Relaxed structures: Au3AgIn

One point defect at a time was put into Au3AgIn: Au-on-Ag antisite; Au vacancy (next to 2 Ag, 6 Au and 3 In); Au vacancy (next to 3 Ag, 6 Au and 2 In). The perfect cell has 30 atoms. Its lattice was held, and the atoms relaxed.

Au3AgIn (P3m1), relaxed in PBEsol (VASP):
{"group": "P3m1", "cell": {"a": 4.514, "c": 5.605}, "sites": [["Ag", "1a", 0, 0, 0.3434], ["Au", "1a", 0, 0, 0.8347], ["Au", "1b", "1/3", "2/3", 0.0196], ["Au", "1c", "2/3", "1/3", 0.1596], ["In", "1c", "2/3", "1/3", 0.6428]]}

A neutral Au-on-Ag antisite in Au3AgIn (P3m1), 30-atom cell, relaxed in PBEsol (VASP):
{"group": "P31m", "cell": {"a": 7.819, "c": 11.211}, "sites": [["Ag", "1a", 0, 0, 0.6832], ["Ag", "2b", "1/3", "2/3", 0.1663], ["Ag", "2b", "1/3", "2/3", 0.6663], ["Au", "1a", 0, 0, 0.1858], ["Au", "1a", 0, 0, 0.4308], ["Au", "1a", 0, 0, 0.9288], ["Au", "2b", "1/3", "2/3", 0.4118], ["Au", "2b", "1/3", "2/3", 0.9116], ["Au", "3c", 0, 0.3415, 0.5099], ["Au", "3c", 0, 0.3431, 0.0088], ["Au", "3c", 0, 0.6745, 0.5796], ["Au", "3c", 0, 0.6755, 0.0794], ["In", "3c", 0, 0.6691, 0.8213], ["In", "3c", 0, 0.6701, 0.3208]]}

A neutral Au vacancy (next to 2 Ag, 6 Au and 3 In) in Au3AgIn (P3m1), 30-atom cell, relaxed in PBEsol (VASP):
{"group": "P31m", "cell": {"a": 7.819, "c": 11.211}, "sites": [["Ag", "1a", 0, 0, 0.1721], ["Ag", "1a", 0, 0, 0.651], ["Ag", "2b", "1/3", "2/3", 0.1786], ["Ag", "2b", "1/3", "2/3", 0.6786], ["Au", "1a", 0, 0, 0.9062], ["Au", "2b", "1/3", "2/3", 0.4237], ["Au", "2b", "1/3", "2/3", 0.9243], ["Au", "3c", 0, 0.3043, 0.4874], ["Au", "3c", 0, 0.3282, 0.0104], ["Au", "3c", 0, 0.6507, 0.5785], ["Au", "3c", 0, 0.6627, 0.0866], ["In", "3c", 0, 0.6649, 0.8221], ["In", "3c", 0, 0.6952, 0.3292]]}

A neutral Au vacancy (next to 3 Ag, 6 Au and 2 In) in Au3AgIn (P3m1), 30-atom cell, relaxed in PBEsol (VASP):
{"group": "P31m", "cell": {"a": 7.819, "c": 11.211}, "sites": [["Ag", "3c", 0, 0.3115, 0.1685], ["Ag", "3c", 0, 0.3478, 0.6699], ["Au", "1a", 0, 0, 0.6226], ["Au", "2b", "1/3", "2/3", 0.0628], ["Au", "2b", "1/3", "2/3", 0.5609], ["Au", "3c", 0, 0.3466, 0.4134], ["Au", "3c", 0, 0.3562, 0.9191], ["Au", "3c", 0, 0.6861, 0.5144], ["Au", "3c", 0, 0.7027, 0.0251], ["In", "1a", 0, 0, 0.3295], ["In", "1a", 0, 0, 0.8671], ["In", "2b", "1/3", "2/3", 0.3043], ["In", "2b", "1/3", "2/3", 0.8066]]}
